Relaxed structures: MgO

In MgO, a fraction x of the O atoms was replaced by Se. Every composition used one cell of 8 atoms with 4 of these sites, and the atoms and the lattice relaxed.

MgO (Fm-3m), relaxed in HSE06 (VASP):
{"group": "Fm-3m", "cell": {"a": 4.199}, "sites": [["Mg", "4a", 0, 0, 0], ["O", "4b", 0, 0, 0.5]]}

MgO (Fm-3m), relaxed in vdW-DF2 (VASP):
{"group": "Fm-3m", "cell": {"a": 4.276}, "sites": [["Mg", "4a", 0, 0, 0], ["O", "4b", 0, 0, 0.5]]}

MgO (Fm-3m), relaxed in LAK (VASP):
{"group": "Fm-3m", "cell": {"a": 4.201}, "sites": [["Mg", "4a", 0, 0, 0], ["O", "4b", 0, 0, 0.5]]}

Mg4SeO3 (Pm-3m), unstable to distortion according to a learned potential, relaxed in PBEsol (VASP):
{"group": "Pm-3m", "cell": {"a": 4.647}, "sites": [["Mg", "1a", 0, 0, 0], ["Mg", "3c", 0, 0.5, 0.5], ["O", "3d", 0, 0, 0.5], ["Se", "1b", 0.5, 0.5, 0.5]]}

Mg4SeO3 (Pm-3m), unstable to distortion according to a learned potential, relaxed in vdW-DF2 (VASP):
{"group": "Pm-3m", "cell": {"a": 4.731}, "sites": [["Mg", "1a", 0, 0, 0], ["Mg", "3c", 0, 0.5, 0.5], ["O", "3d", 0, 0, 0.5], ["Se", "1b", 0.5, 0.5, 0.5]]}

Mg4SeO3 (Pm-3m), unstable to distortion according to a learned potential, relaxed in LAK (VASP):
{"group": "Pm-3m", "cell": {"a": 4.655}, "sites": [["Mg", "1a", 0, 0, 0], ["Mg", "3c", 0, 0.5, 0.5], ["O", "3d", 0, 0, 0.5], ["Se", "1b", 0.5, 0.5, 0.5]]}

Mg4Se3O (Pm-3m), unstable to distortion according to a learned potential, relaxed in HSE06 (VASP):
{"group": "Pm-3m", "cell": {"a": 5.239}, "sites": [["Mg", "1b", 0.5, 0.5, 0.5], ["Mg", "3d", 0, 0, 0.5], ["O", "1a", 0, 0, 0], ["Se", "3c", 0, 0.5, 0.5]]}

Mg4Se3O (Pm-3m), unstable to distortion according to a learned potential, relaxed in PBEsol (VASP):
{"group": "Pm-3m", "cell": {"a": 5.238}, "sites": [["Mg", "1b", 0.5, 0.5, 0.5], ["Mg", "3d", 0, 0, 0.5], ["O", "1a", 0, 0, 0], ["Se", "3c", 0, 0.5, 0.5]]}

Mg4Se3O (Pm-3m), unstable to distortion according to a learned potential, relaxed in vdW-DF2 (VASP):
{"group": "Pm-3m", "cell": {"a": 5.37}, "sites": [["Mg", "1b", 0.5, 0.5, 0.5], ["Mg", "3d", 0, 0, 0.5], ["O", "1a", 0, 0, 0], ["Se", "3c", 0, 0.5, 0.5]]}

Mg4Se3O (Pm-3m), unstable to distortion according to a learned potential, relaxed in LAK (VASP):
{"group": "Pm-3m", "cell": {"a": 5.273}, "sites": [["Mg", "1b", 0.5, 0.5, 0.5], ["Mg", "3d", 0, 0, 0.5], ["O", "1a", 0, 0, 0], ["Se", "3c", 0, 0.5, 0.5]]}

MgSe (Fm-3m), relaxed in HSE06 (VASP):
{"group": "Fm-3m", "cell": {"a": 5.456}, "sites": [["Mg", "4a", 0, 0, 0], ["Se", "4b", 0, 0, 0.5]]}

MgSe (Fm-3m), relaxed in LDA (Quantum ESPRESSO):
{"group": "Fm-3m", "cell": {"a": 5.388}, "sites": [["Mg", "4a", 0, 0, 0], ["Se", "4b", 0, 0, 0.5]]}

MgSe (Fm-3m), relaxed in vdW-DF2 (VASP):
{"group": "Fm-3m", "cell": {"a": 5.606}, "sites": [["Mg", "4a", 0, 0, 0], ["Se", "4b", 0, 0, 0.5]]}

MgSe (Fm-3m), relaxed in LAK (VASP):
{"group": "Fm-3m", "cell": {"a": 5.496}, "sites": [["Mg", "4a", 0, 0, 0], ["Se", "4b", 0, 0, 0.5]]}
